Relaxed structures: GeSi4

Films of GeSi4 were cut with (001) or (101) faces. Hydrogen caps every broken bond. Indices refer to the conventional cell of the ordered crystal (I41/amd). On the cubic axes of the simpler crystal in which Si and Ge aren't told apart, (001) is of the type {100} and (101) is of the type {551}. The in-plane lattice was held at the bulk's, and all atoms relaxed.

The (001) surface of GeSi4 (I41/amd), 13.7 Å film, hydrogen-capped, relaxed in r2SCAN (VASP):
14
Lattice="3.8774 0 0 0 3.8774 0 0 0 27.0184" pbc="T T F"
H 0.799 1.939 6.444
H 3.078 1.939 6.444
Si 1.939 1.939 7.367
Si 1.939 0 8.688
Ge 0 0 10.089
Si 0 1.939 11.488
Si 1.939 1.939 12.833
Si 1.939 0 14.186
Si 0 0 15.53
Ge 0 1.939 16.929
Si 1.939 1.939 18.33
Si 1.939 0 19.651
H 0.799 0 20.574
H 3.078 0 20.574

The (001) surface of GeSi4 (I41/amd), 13.7 Å film, hydrogen-capped, relaxed in PBEsol (VASP):
14
Lattice="3.8738 0 0 0 3.8738 0 0 0 27.0184" pbc="T T F"
H 0.777 1.937 6.442
H 3.097 1.937 6.442
Si 1.937 1.937 7.372
Si 1.937 0 8.694
Ge 0 0 10.094
Si 0 1.937 11.49
Si 1.937 1.937 12.834
Si 1.937 0 14.185
Si 0 0 15.528
Ge 0 1.937 16.925
Si 1.937 1.937 18.324
Si 1.937 0 19.647
H 0.777 0 20.576
H 3.097 0 20.576

The (101) surface of GeSi4 (I41/amd), 11.5 Å film, hydrogen-capped, relaxed in r2SCAN (VASP):
40
Lattice="3.8774 0 0 -1.9387 13.8325 0 0 0 26.5615" pbc="T T F"
H 0 9.418 6.539
H 1.939 6.323 6.862
H 0 3.971 7.297
H 1.939 0.919 7.67
Si 0 8.711 7.853
Ge 1.939 7.348 8.008
H 1.939 12.327 8.071
Si 0 3.255 8.607
Si 1.939 1.939 8.76
Si 1.939 11.644 9.399
Si 0 10.316 9.563
Si 1.939 6.202 10.105
Si 0 4.874 10.314
Ge 1.939 0.817 10.872
Si 1.939 13.269 11.091
Si 0 9.248 11.655
Ge 1.939 7.859 11.84
Si 0 3.808 12.417
Si 1.939 2.476 12.6
Si 1.939 12.199 13.186
Si 0 10.856 13.375
Si 1.939 6.747 13.961
Si 0 5.415 14.144
Ge 1.939 1.364 14.722
Si 1.939 13.807 14.906
Si 0 9.786 15.471
Ge 1.939 8.405 15.689
Si 0 4.348 16.247
Si 1.939 3.021 16.456
Si 1.939 12.739 16.998
Si 0 11.411 17.162
Si 1.939 7.284 17.801
Si 0 5.968 17.954
H 0 10.728 18.491
Ge 1.939 1.875 18.553
Si 0 0.512 18.708
H 1.939 8.303 18.891
H 0 5.252 19.265
H 1.939 2.9 19.699
H 1.939 13.637 20.022

The (101) surface of GeSi4 (I41/amd), 11.5 Å film, hydrogen-capped, relaxed in PBEsol (VASP):
40
Lattice="3.8738 0 0 -1.9369 13.8094 0 0 0 26.5615" pbc="T T F"
H 0 9.406 6.528
H 1.937 6.29 6.861
H 0 3.979 7.288
H 1.937 0.897 7.666
Si 0 8.691 7.855
Ge 1.937 7.328 8.009
H 1.937 12.323 8.06
Si 0 3.25 8.609
Si 1.937 1.932 8.762
Si 1.937 11.626 9.399
Si 0 10.299 9.562
Si 1.937 6.192 10.108
Si 0 4.864 10.318
Ge 1.937 0.817 10.876
Si 1.937 13.247 11.094
Si 0 9.233 11.654
Ge 1.937 7.847 11.84
Si 0 3.8 12.419
Si 1.937 2.471 12.603
Si 1.937 12.178 13.188
Si 0 10.838 13.374
Si 1.937 6.736 13.959
Si 0 5.407 14.142
Ge 1.937 1.361 14.722
Si 1.937 13.783 14.907
Si 0 9.769 15.468
Ge 1.937 8.39 15.686
Si 0 4.343 16.243
Si 1.937 3.016 16.453
Si 1.937 12.718 16.999
Si 0 11.39 17.163
Si 1.937 7.275 17.8
Si 0 5.958 17.953
H 0 10.693 18.501
Ge 1.937 1.879 18.552
Si 0 0.516 18.706
H 1.937 8.31 18.896
H 0 5.229 19.274
H 1.937 2.917 19.7
H 1.937 13.61 20.033
